Relaxed structures: Co3NiSi8

In Co3NiSi8, every Co atom was replaced by Ti or Ru. Each began in the structure of Co3NiSi8, and the atoms and the lattice relaxed within its symmetry.

Ti3NiSi8 (Cmmm), held on the lattice of Co3NiSi8, relaxed in PBEsol (VASP):
{"group": "Cmmm", "cell": {"a": 7.519, "b": 10.654, "c": 3.764}, "sites": [["Ni", "2c", 0, 0.5, 0.5], ["Si", "4i", 0, 0.1226, 0], ["Si", "4i", 0, 0.387, 0], ["Si", "8q", 0.2336, 0.3848, 0.5], ["Ti", "2d", 0, 0, 0.5], ["Ti", "4e", 0.25, 0.25, 0]]}
